Relaxed structures: GaAlN2

Biaxial strain was applied to GaAlN2 in the (100) plane. Positive strain is tensile. The atoms and the rest of the lattice relaxed, so that the only stress is the imposed one.

GaAlN2 (I-42d), relaxed in MS-B86bl (VASP):
{"group": "I-42d", "cell": {"a": 4.447, "c": 8.932}, "sites": [["Al", "4b", 0, 0, 0.5], ["Ga", "4a", 0, 0, 0], ["N", "8d", 0.2377, 0.75, 0.625]]}

GaAlN2 (I-42d), +0.8% biaxial strain in the (100) plane, relaxed in r2SCAN (VASP):
{"group": "I2_12_12_1", "cell": {"a": 4.396, "b": 4.47, "c": 8.948}, "sites": [["Al", "4c", 0, 0.25, 0.125], ["Ga", "4c", 0, 0.25, 0.625], ["N", "4a", 0.2362, 0, 0.25], ["N", "4b", 0.25, 0.4867, 0]]}

GaAlN2 (I-42d), +0.8% biaxial strain in the (100) plane, relaxed in PBEsol (Quantum ESPRESSO):
{"group": "I2_12_12_1", "cell": {"a": 4.397, "b": 4.472, "c": 8.957}, "sites": [["Al", "4c", 0, 0.25, 0.125], ["Ga", "4c", 0, 0.25, 0.625], ["N", "4a", 0.2378, 0, 0.25], ["N", "4b", 0.25, 0.4883, 0]]}

GaAlN2 (I-42d), +0.8% biaxial strain in the (100) plane, relaxed in MS-B86bl (VASP):
{"group": "I2_12_12_1", "cell": {"a": 4.408, "b": 4.483, "c": 9.004}, "sites": [["Al", "4c", 0, 0.25, 0.1251], ["Ga", "4c", 0, 0.25, 0.6249], ["N", "4a", 0.2375, 0, 0.25], ["N", "4b", 0.25, 0.4877, 0]]}

GaAlN2 (I-42d), +1.6% biaxial strain in the (100) plane, relaxed in r2SCAN (VASP):
{"group": "I2_12_12_1", "cell": {"a": 4.356, "b": 4.505, "c": 9.019}, "sites": [["Al", "4c", 0, 0.25, 0.1251], ["Ga", "4c", 0, 0.25, 0.6249], ["N", "4a", 0.236, 0, 0.25], ["N", "4b", 0.25, 0.4868, 0]]}

GaAlN2 (I-42d), +1.6% biaxial strain in the (100) plane, relaxed in PBEsol (Quantum ESPRESSO):
{"group": "I2_12_12_1", "cell": {"a": 4.356, "b": 4.508, "c": 9.028}, "sites": [["Al", "4c", 0, 0.25, 0.1251], ["Ga", "4c", 0, 0.25, 0.625], ["N", "4a", 0.2375, 0, 0.25], ["N", "4b", 0.25, 0.4884, 0]]}

GaAlN2 (I-42d), +1.6% biaxial strain in the (100) plane, relaxed in MS-B86bl (VASP):
{"group": "I2_12_12_1", "cell": {"a": 4.371, "b": 4.518, "c": 9.076}, "sites": [["Al", "4c", 0, 0.25, 0.1251], ["Ga", "4c", 0, 0.25, 0.6248], ["N", "4a", 0.2372, 0, 0.25], ["N", "4b", 0.25, 0.4878, 0]]}

GaAlN2 (I-42d), +2.4% biaxial strain in the (100) plane, relaxed in r2SCAN (VASP):
{"group": "I2_12_12_1", "cell": {"a": 4.315, "b": 4.54, "c": 9.09}, "sites": [["Al", "4c", 0, 0.25, 0.1251], ["Ga", "4c", 0, 0.25, 0.6249], ["N", "4a", 0.2357, 0, 0.25], ["N", "4b", 0.25, 0.487, 0]]}

GaAlN2 (I-42d), +2.4% biaxial strain in the (100) plane, relaxed in PBEsol (Quantum ESPRESSO):
{"group": "I2_12_12_1", "cell": {"a": 4.314, "b": 4.543, "c": 9.099}, "sites": [["Al", "4c", 0, 0.25, 0.1251], ["Ga", "4c", 0, 0.25, 0.625], ["N", "4a", 0.2372, 0, 0.25], ["N", "4b", 0.25, 0.4886, 0]]}

GaAlN2 (I-42d), +2.4% biaxial strain in the (100) plane, relaxed in MS-B86bl (VASP):
{"group": "I2_12_12_1", "cell": {"a": 4.335, "b": 4.554, "c": 9.147}, "sites": [["Al", "4c", 0, 0.25, 0.1252], ["Ga", "4c", 0, 0.25, 0.6249], ["N", "4a", 0.2368, 0, 0.25], ["N", "4b", 0.25, 0.488, 0]]}

GaAlN2 (I-42d), +2.4% biaxial strain in the (100) plane, other dimensions held, relaxed in r2SCAN (VASP):
{"group": "I2_12_12_1", "cell": {"a": 4.434, "b": 4.54, "c": 9.09}, "sites": [["Al", "4c", 0, 0.25, 0.1251], ["Ga", "4c", 0, 0.25, 0.625], ["N", "4a", 0.2361, 0, 0.25], ["N", "4b", 0.25, 0.4867, 0]]}

GaAlN2 (I-42d), +2.4% biaxial strain in the (100) plane, other dimensions held, relaxed in PBEsol (Quantum ESPRESSO):
{"group": "I2_12_12_1", "cell": {"a": 4.437, "b": 4.543, "c": 9.099}, "sites": [["Al", "4c", 0, 0.25, 0.1251], ["Ga", "4c", 0, 0.25, 0.625], ["N", "4a", 0.2377, 0, 0.25], ["N", "4b", 0.25, 0.4883, 0]]}

GaAlN2 (I-42d), +2.4% biaxial strain in the (100) plane, other dimensions held, relaxed in MS-B86bl (VASP):
{"group": "I2_12_12_1", "cell": {"a": 4.447, "b": 4.554, "c": 9.147}, "sites": [["Al", "4c", 0, 0.25, 0.1251], ["Ga", "4c", 0, 0.25, 0.6249], ["N", "4a", 0.237, 0, 0.25], ["N", "4b", 0.25, 0.4875, 0]]}
